Relaxed structures: Pb2HfTiO6

The crystal structure of Pb2HfTiO6 was changed from Imm2 to R3m or P4mm. The composition was held, and the atoms and the lattice relaxed within each structure's symmetry.

Pb2HfTiO6 (Imm2), relaxed in PBEsol (GPAW) (doubtful):
{"group": "Imm2", "cell": {"a": 5.711, "b": 8.021, "c": 5.775}, "sites": [["Hf", "2a", 0, 0, 0.4888], ["O", "4c", 0.2315, 0.5, 0.213], ["O", "4c", 0.2491, 0, 0.204], ["O", "4d", 0, 0.257, 0.4504], ["Pb", "4d", 0, 0.2584, 0.034], ["Ti", "2b", 0, 0.5, 0.4945]]}
